Monoclinic BaCaMg4As4 from first principles

The starting structure is that of CaMg2Bi2 (P-3m1), with Bi replaced by As and half of the Ca replaced by Ba in one ordered arrangement.

VASP relaxed the cell in PBEsol, with PBE PAW potentials (Mg, Ca_sv, As, Ba_sv_GW), a 520 eV cutoff, Gaussian smearing of 0.02 eV. That geometry also served for the hybrid HSE06@PBE (GPAW). A copy was also relaxed with the machine-learned potential PET-OMAD-S and LAK (VASP).

Computing times, on virtual CPUs of a shared server
Method | k-points | One run
PBEsol (VASP) | 4×6×3 | not given
LAK (VASP) | 4×6×3 | not given
HSE06@PBE (GPAW) | 2×3×2 | 3.9 min on 2 CPUs
PET-OMAD-S | n/a | under 1 s on 1 CPU
One run is the wall time to compute the 10-atom cell from scratch, at fixed geometry with those k-points, plus any analysis of its bands, orbitals and charges, which differs between methods.

The HSE06@PBE k-mesh misses a band edge, which was reached by a step of 0.50 eV along the PBEsol bands.

The crystal is monoclinic (P2/m). Its primitive cell in extended XYZ format, in Å:
10
Lattice="0 7.3779 0 4.4045 0 0 0 0.036 -7.6288" pbc="T T T"
Mg 2.202 4.705 -6.33
Mg 0 2.804 -5.075
Mg 0 4.61 -2.553
Mg 2.202 2.709 -1.299
Ca 2.202 0.018 -3.814
As 0 5.55 -5.016
As 2.202 2.01 -6.312
As 2.202 5.404 -1.317
As 0 1.864 -2.613
Ba 0 0 0

Band gap (eV): PBEsol gives 1.04, HSE06@PBE gives 1.79, LAK gives 1.71
Formation energy (eV/atom): PBEsol gives −0.933, PET-OMAD-S gives −0.925, LAK gives −1.003
Volume per atom (Å³): PBEsol gives 24.79, PET-OMAD-S gives 24.81, LAK gives 25.72
Bulk modulus (GPa): PET-OMAD-S gives 48
Shear modulus (GPa): PET-OMAD-S gives 32
Debye temperature from elasticity (K): PET-OMAD-S gives 328
Highest TO phonon at Γ (cm⁻¹): PBEsol gives 304, PET-OMAD-S gives 297

In PBEsol the gap is indirect; the valence edge is mainly As p.

At 0 K, PBEsol finds no imaginary vibration at the zone centre.